Crystal record: W3NbAl2N2 (P3m1)

W3NbAl2N2 was modelled from Ti3NbAl2N2 (P3m1) by replacing Ti by W.

How was it computed?
VASP relaxed the cell in r2SCAN, with PBE PAW potentials (N, Al, Nb_sv, W_sv), a 520 eV cutoff, Gaussian smearing of 0.1 eV. That geometry also served for RPA@r2SCAN (VASP). A copy was also relaxed with the machine-learned potential PET-MAD-S 1.6.

Computing times, on virtual CPUs of a shared Intel Xeon server
Method | k-points | One run
r2SCAN (VASP) | 15×15×3 | not given
rSCAN (GPAW) | 15×15×3 | 4.4 min on 8 CPUs
MS1 (VASP) | 15×15×3 | not given
RPA@r2SCAN (VASP) | n/a | not given
PET-MAD-S 1.6 | n/a | under 1 s on 1 CPU
PBEsol+DMFT (w2dynamics) | 16×16×4 | not given
One run is the wall time to compute the 8-atom cell from scratch, at fixed geometry with those k-points, plus any analysis of its bands, orbitals and charges, which differs between methods. The RPA's time for a cell covers about twenty starts of its program, on the primitive cell and several k-meshes, which count as one run. DMFT's k-points and times are for primitive cells, which can have fewer atoms, and one run covers its bands and all the iterations of its loop.

The RPA's numerical error is about 5 meV per atom in a crystal with a clear gap and 15 in one without, or at times three times that, so it doesn't resolve smaller differences. Optical values are for the mean permittivity over polarisations, from direct transitions, broadened by 0.1 eV or more, and lack excitons, local fields and phonons. They have a k-mesh of their own (22×22×4), which can leave them a few per cent off. Free electrons have Gaussian fillings of 0.2 eV here, and an assumed damping of 0.1 eV. In tests on known metals, the reflectance of orange or red light was typically 5 points off, but up to 30 in coloured ones such as copper and gold. In tests on known crystals, the index and extinction at 193 nm were typically 0.1 off, and at times 0.6.

Where are the atoms?
The crystal is trigonal (P3m1). Its primitive cell in fractional coordinates:
a, b, c = 2.854, 2.854, 14.805 Å; α, β, γ = 90°, 90°, 120°
N 0.6667 0.3333 0.4095
N 0.6667 0.3333 0.9143
Al 0 0 0.6581
Al 0.3333 0.6667 0.1584
W 0 0 0.0071
W 0 0 0.3116
W 0.3333 0.6667 0.5066
Nb 0.3333 0.6667 0.8135

What does the calculation predict?
Formation energy (eV/atom): r2SCAN gives −0.234, RPA@r2SCAN gives −0.191, PET-MAD-S 1.6 gives −0.286
Volume per atom (Å³): r2SCAN gives 13.06, PET-MAD-S 1.6 gives 12.87
Reflectance at 589 nm (%): r2SCAN gives 47.9
Refractive index at 589 nm: r2SCAN gives 4.31
Extinction coefficient at 193 nm: r2SCAN gives 2.42
Bulk modulus (GPa): PET-MAD-S 1.6 gives 223

It has no band gap in r2SCAN, and the states at the Fermi level are mainly W d. Dynamical mean-field theory (PBEsol+DMFT in w2dynamics; U = 3.1 eV and J = 0.48 eV on Nb d; a static U of 6 eV on N p) describes the paramagnet at 600 K. Such results depend on U and J, and some true Mott insulators stay metals. The paramagnet is a Fermi liquid. It has a mass enhancement of 1.0 and no large unscreened d moment.

What is known of its stability?
At 0 K, PET-MAD-S 1.6 finds no imaginary vibration in a supercell of 32 atoms.